Crystal record: GaAl4P5 (R3m)

The starting structure is that of AlP (F-43m), with 1/5 of the Al replaced by Ga in one ordered arrangement.

How was it computed?
PBEsol: plane-wave DFT (VASP), gave the structure
PET-OMat-S: machine-learned potential, relaxed for itself
r2SCAN: meta-GGA DFT (VASP), at the PBEsol geometry
PBE: plane-wave DFT (ABINIT), at the PBEsol geometry

Computing times, on virtual CPUs of a shared server
Method | k-points | One run
PBEsol (VASP) | 7×7×7 | not given
PBE (ABINIT) | 7×7×7 | 32 min on 4 CPUs
r2SCAN (VASP) | 7×7×7 | not given
PET-OMat-S | n/a | under 1 s on 1 CPU
One run is the wall time to compute the 10-atom cell from scratch, at fixed geometry with those k-points, plus any analysis of its bands, orbitals and charges, which differs between methods.

The formation energy's elemental references include orthorhombic P.

Where are the atoms?
data_GaAl4P5
_symmetry_space_group_name_H-M 'R3m'
_symmetry_Int_Tables_number 160
_cell_length_a 3.865
_cell_length_b 3.865
_cell_length_c 47.315
_cell_angle_alpha 90
_cell_angle_beta 90
_cell_angle_gamma 120
loop_
_atom_site_label
_atom_site_fract_x
_atom_site_fract_y
_atom_site_fract_z
Al1 0 0 0.0001
Al2 0 0 0.4001
Al3 0 0 0.1998
Al4 0 0 0.5999
P1 0 0 0.0501
P2 0 0 0.4501
P3 0 0 0.8499
P4 0 0 0.2499
P5 0 0 0.65
Ga1 0 0 0.8

Al has 4 P at 2.37 Å; Ga has 4 P at 2.36 Å.

What does the calculation predict?
Band gap (eV): PBEsol gives 1.39, r2SCAN gives 1.84, PBE gives 1.53
Formation energy (eV/atom): PBEsol gives −0.539, PET-OMat-S gives −0.588
Volume per atom (Å³): PBEsol gives 20.40, PET-OMat-S gives 20.88
Bulk modulus (GPa): PET-OMat-S gives 81
Harmonic-mean electron mass (m_e): PBEsol gives 0.328, r2SCAN gives 0.334
Harmonic-mean hole mass (m_e): PBEsol gives 0.32, r2SCAN gives 0.34

In PBEsol the gap is indirect; the valence edge is mainly P p; the conduction edge is mainly P s and Al p.

What is known of its stability?
At 0 K, PBEsol finds no imaginary vibration at the zone centre.